Relaxed structures: Pb6Zr3Ti3O17Cl

A second Cl atom was put on O sites at different distances from the first, in Cl-doped Pb2ZrTiO6. All runs used one cell of 30 atoms, in which the atoms and the lattice relaxed.

Pb6Zr3Ti3O17Cl (Cm), spin-polarized, relaxed in PBEsol:
{"group": "Cm", "cell": {"a": 12.129, "b": 7.942, "c": 9.231, "beta": 100.17}, "sites": [["Cl", "2a", 0.1728, 0, 0.657], ["O", "2a", 0.0123, 0, 0.0087], ["O", "2a", 0.0772, 0.5, 0.3359], ["O", "2a", 0.0814, 0, 0.3277], ["O", "2a", 0.1819, 0.5, 0.6827], ["O", "2a", 0.259, 0, 0.0212], ["O", "2a", 0.2618, 0.5, 0.0062], ["O", "2a", 0.3161, 0.5, 0.3192], ["O", "2a", 0.333, 0, 0.3542], ["O", "2a", 0.4217, 0.5, 0.6729], ["O", "2a", 0.4322, 0, 0.673], ["O", "2a", 0.4984, 0, 0.9916], ["O", "4b", 0.1711, 0.2445, 0.1699], ["O", "4b", 0.3464, 0.2602, 0.8478], ["O", "4b", 0.4986, 0.2456, 0.5008], ["Pb", "4b", 0.0352, 0.2496, 0.7748], ["Pb", "4b", 0.193, 0.2569, 0.4356], ["Pb", "4b", 0.3658, 0.2643, 0.125], ["Ti", "2a", 0.1359, 0, 0.1363], ["Ti", "2a", 0.3088, 0.5, 0.8049], ["Ti", "2a", 0.4628, 0, 0.4693], ["Zr", "2a", 0.1389, 0.5, 0.1388], ["Zr", "2a", 0.347, 0, 0.8527], ["Zr", "2a", 0.4582, 0.5, 0.4596]]}

Pb6Zr3Ti3O16Cl2 (Cm), middle pair, spin-polarized, relaxed in PBEsol:
{"group": "Cm", "cell": {"a": 12.344, "b": 7.925, "c": 9.346, "beta": 100.29}, "sites": [["Cl", "2a", 0.1731, 0, 0.6574], ["Cl", "2a", 0.3479, 0, 0.3397], ["O", "2a", 0.0064, 0, 0.0064], ["O", "2a", 0.0849, 0, 0.3266], ["O", "2a", 0.0937, 0.5, 0.3411], ["O", "2a", 0.1661, 0.5, 0.6616], ["O", "2a", 0.2449, 0.5, 0.9915], ["O", "2a", 0.2466, 0, 0.0106], ["O", "2a", 0.329, 0.5, 0.3162], ["O", "2a", 0.4157, 0.5, 0.6677], ["O", "2a", 0.4391, 0, 0.6928], ["O", "2a", 0.4856, 0, 0.0063], ["O", "4b", 0.0104, 0.2516, 0.5118], ["O", "4b", 0.1679, 0.2451, 0.1672], ["O", "4b", 0.3397, 0.2642, 0.8397], ["Pb", "4b", 0.0262, 0.2303, 0.7879], ["Pb", "4b", 0.198, 0.2564, 0.4322], ["Pb", "4b", 0.3584, 0.2739, 0.1139], ["Ti", "2a", 0.0198, 0.5, 0.526], ["Ti", "2a", 0.132, 0, 0.1299], ["Ti", "2a", 0.2936, 0.5, 0.7931], ["Zr", "2a", 0.1306, 0.5, 0.1356], ["Zr", "2a", 0.3434, 0, 0.852], ["Zr", "2a", 0.4663, 0.5, 0.4601]]}

Pb2ZrTiO6 (Cm), relaxed in PBEsol:
{"group": "Cm", "cell": {"a": 7.961, "b": 7.961, "c": 4.272, "beta": 90.01}, "sites": [["O", "2a", 0.2416, 0, 0.5113], ["O", "2a", 0.2584, 0.5, 0.5114], ["O", "2a", 0.4999, 0, 0.9687], ["O", "2a", 0.4999, 0.5, 0.0095], ["O", "4b", 0.4999, 0.2584, 0.5114], ["Pb", "4b", 0.2502, 0.25, 0.8721], ["Ti", "2a", 0, 0, 0.4195], ["Zr", "2a", 0, 0.5, 0.4321]]}
